Computed properties of Sb6O8S (R-3)

This crystal was modelled from Bi6O8S (R-3) by replacing Bi by Sb.

Method
PBEsol: plane-wave DFT (our DFT code), gave the structure
HSE06: hybrid DFT (VASP), at the PBEsol geometry
SevenNet-0: machine-learned potential, relaxed for itself

Computing times, on virtual CPUs of a shared AMD EPYC server
Method | k-points | One run
PBEsol (our DFT code) | 5×5×5 | 40 s on 1 CPU
r2SCAN (our DFT code) | 5×5×5 | 40 s on 1 CPU
DD-r2SCANH (our DFT code) | 3×3×3 | 56 s on 2 CPUs
HSE06 (VASP) | 3×3×3 | not given
SevenNet-0 | n/a | under 1 s on 1 CPU
One run is the wall time to compute the 15-atom cell from scratch, at fixed geometry with those k-points, plus any analysis of its bands, orbitals and charges, which differs between methods. One run of DD-r2SCANH (our DFT code) leaves out the run for its permittivity.

Spin-orbit coupling is left out of the properties listed below, though the crystal holds Sb. The formation energy's elemental references include the S8 molecule.

Structure
The crystal is trigonal (R-3). Its primitive cell in extended XYZ format, in Å:
15
Lattice="3.3421 1.9296 6.5672 -3.3421 1.9296 6.5672 0 -3.8591 6.5672" pbc="T T T"
O 0 0 11.422
O 0 0 8.279
O 0.726 2.338 10.467
O -0.726 -2.338 9.235
O 1.662 -1.798 10.467
O -1.662 1.798 9.235
O -2.388 -0.54 10.467
O 2.388 0.54 9.235
S 0 0 0
Sb 2.158 -0.022 11.248
Sb -2.158 0.022 8.454
Sb -1.098 -1.858 11.248
Sb 1.098 1.858 8.454
Sb -1.061 1.88 11.248
Sb 1.061 -1.88 8.454

Sb has 4 O at 2.00 to 2.33 and 1 S at 2.93 Å.

Properties
Property | Method and value
Band gap (eV) | PBEsol gives 1.86, HSE06 gives 2.70
Formation energy (eV/atom) | PBEsol gives −1.180, SevenNet-0 gives −1.208
Volume per atom (Å³) | PBEsol gives 16.94, SevenNet-0 gives 18.56
Mean static permittivity | PBEsol gives 44.9
Bulk modulus (GPa) | PBEsol gives 33, SevenNet-0 gives 22
Harmonic-mean electron mass (m_e) | PBEsol gives 0.762

In PBEsol the gap is indirect; the valence edge is mainly O p, S p and Sb s. r2SCAN in our DFT code disagrees on the mean static permittivity, giving 68.6.

Stability
At 0 K, PBEsol finds no imaginary vibration at the zone centre.